Relaxed structures: Cu2HgSnSe2Te2

In Cu2HgSnSe2Te2, every Hg atom was replaced by Zn or Cd. Each began in the structure of Cu2HgSnSe2Te2, and the atoms and the lattice relaxed within its symmetry.

Cu2HgSnSe2Te2 (Fmm2), relaxed in HSE06 (our DFT code):
{"group": "Fmm2", "cell": {"a": 8.57, "b": 8.665, "c": 11.919}, "sites": [["Cu", "8b", 0.25, 0.25, 0.4989], ["Hg", "4a", 0, 0, 0.7649], ["Se", "8d", 0.241, 0, 0.3986], ["Sn", "4a", 0, 0, 0.2677], ["Te", "8c", 0, 0.2454, 0.1204]]}

Cu2HgSnSe2Te2 (Fmm2), relaxed in HSE12s (our DFT code):
{"group": "Fmm2", "cell": {"a": 8.565, "b": 8.685, "c": 11.936}, "sites": [["Cu", "8b", 0.25, 0.25, 0.4986], ["Hg", "4a", 0, 0, 0.7649], ["Se", "8d", 0.2402, 0, 0.3975], ["Sn", "4a", 0, 0, 0.2676], ["Te", "8c", 0, 0.2449, 0.1219]]}

Cu2HgSnSe2Te2 (Fmm2), relaxed in LDA (SIESTA):
{"group": "Fmm2", "cell": {"a": 8.498, "b": 8.527, "c": 11.755}, "sites": [["Cu", "8b", 0.25, 0.25, 0.4983], ["Hg", "4a", 0, 0, 0.7695], ["Se", "8d", 0.2453, 0, 0.4024], ["Sn", "4a", 0, 0, 0.2657], ["Te", "8c", 0, 0.2485, 0.6158]]}

Cu2ZnSnSe2Te2 (Fmm2), relaxed in HSE06 (our DFT code):
{"group": "Fmm2", "cell": {"a": 8.318, "b": 8.467, "c": 11.888}, "sites": [["Cu", "8b", 0.25, 0.25, 0.4979], ["Se", "8d", 0.247, 0, 0.8928], ["Sn", "4a", 0, 0, 0.2643], ["Te", "8c", 0, 0.2396, 0.6263], ["Zn", "4a", 0, 0, 0.7701]]}

Cu2ZnSnSe2Te2 (Fmm2), relaxed in LDA (SIESTA):
{"group": "Fmm2", "cell": {"a": 8.272, "b": 8.364, "c": 11.662}, "sites": [["Cu", "8b", 0.25, 0.25, 0.4977], ["Se", "8d", 0.2412, 0, 0.8966], ["Sn", "4a", 0, 0, 0.264], ["Te", "8c", 0, 0.2343, 0.6221], ["Zn", "4a", 0, 0, 0.7714]]}

Cu2CdSnSe2Te2 (Fmm2), relaxed in HSE06 (our DFT code):
{"group": "Fmm2", "cell": {"a": 8.563, "b": 8.655, "c": 11.923}, "sites": [["Cd", "4a", 0, 0, 0.7702], ["Cu", "8b", 0.25, 0.25, 0.4985], ["Se", "8d", 0.2397, 0, 0.3974], ["Sn", "4a", 0, 0, 0.2649], ["Te", "8c", 0, 0.2481, 0.1206]]}

Cu2CdSnSe2Te2 (Fmm2), relaxed in HSE12s (our DFT code):
{"group": "Fmm2", "cell": {"a": 8.562, "b": 8.676, "c": 11.94}, "sites": [["Cd", "4a", 0, 0, 0.7702], ["Cu", "8b", 0.25, 0.25, 0.4983], ["Se", "8d", 0.2388, 0, 0.3964], ["Sn", "4a", 0, 0, 0.2649], ["Te", "8c", 0, 0.2474, 0.122]]}

Cu2CdSnSe2Te2 (Fmm2), relaxed in LDA (SIESTA):
{"group": "Fmm2", "cell": {"a": 8.481, "b": 8.508, "c": 11.741}, "sites": [["Cd", "4a", 0, 0, 0.7716], ["Cu", "8b", 0.25, 0.25, 0.4984], ["Se", "8d", 0.2455, 0, 0.4014], ["Sn", "4a", 0, 0, 0.2644], ["Te", "8c", 0, 0.2463, 0.6164]]}
